Crystal record: Au6CdZrS6 (R3)

Au6CdZrS6 was built from Au6CdZrSe6 (R3; itself made from SmCu3Te3 by substitution) by replacing Se by S.

The geometry is from PBEsol (VASP, 450 eV cutoff) under symmetry constraints. Single-point runs followed with the hybrid PBE0@PBE (GPAW). Values from the machine-learned potential MACE-MPA-0+D3(BJ) follow a separate relaxation.

Computing times, on virtual CPUs of a shared server
Method | k-points | One run
PBEsol (VASP) | 4×4×4 | not given
PBE0@PBE (GPAW) | 2×2×2 | 1.7 min on 4 CPUs
MACE-MPA-0+D3(BJ) | n/a | under 1 s on 1 CPU
One run is the wall time to compute the 14-atom cell from scratch, at fixed geometry with those k-points, plus any analysis of its bands, orbitals and charges, which differs between methods.

The PBE0@PBE k-mesh misses a band edge, which was reached by a step of 0.13 eV along the PBEsol bands. The formation energy's elemental references include the S8 molecule.

data_Au6CdZrS6
_symmetry_space_group_name_H-M 'R3'
_symmetry_Int_Tables_number 146
_cell_length_a 7.778
_cell_length_b 7.778
_cell_length_c 18.695
_cell_angle_alpha 90
_cell_angle_beta 90
_cell_angle_gamma 120
loop_
_atom_site_label
_atom_site_fract_x
_atom_site_fract_y
_atom_site_fract_z
S1 0.5934 0.0038 0.0982
S2 0.356 0.0694 0.2291
Zr1 0 0 0.8077
Cd1 0 0 0.2154
Au1 0.3571 0.261 0.3246
Au2 0.4437 0.1103 0.007

Property | Method and value
Band gap (eV) | PBEsol gives 0.56, PBE0@PBE gives 1.88
Formation energy (eV/atom) | PBEsol gives −0.290, MACE-MPA-0+D3(BJ) gives −0.258
Volume per atom (Å³) | PBEsol gives 23.32, MACE-MPA-0+D3(BJ) gives 23.22
Bulk modulus (GPa) | MACE-MPA-0+D3(BJ) gives 32
Harmonic-mean electron mass (m_e) | PBEsol gives 0.340

In PBEsol the gap is indirect; the valence edge is mainly Au d and S p. Local-orbital WC in the program SIESTA disagrees on the harmonic-mean electron mass, giving 0.485 m_e.

At 0 K, MACE-MPA-0+D3(BJ) finds no imaginary vibration at the zone centre.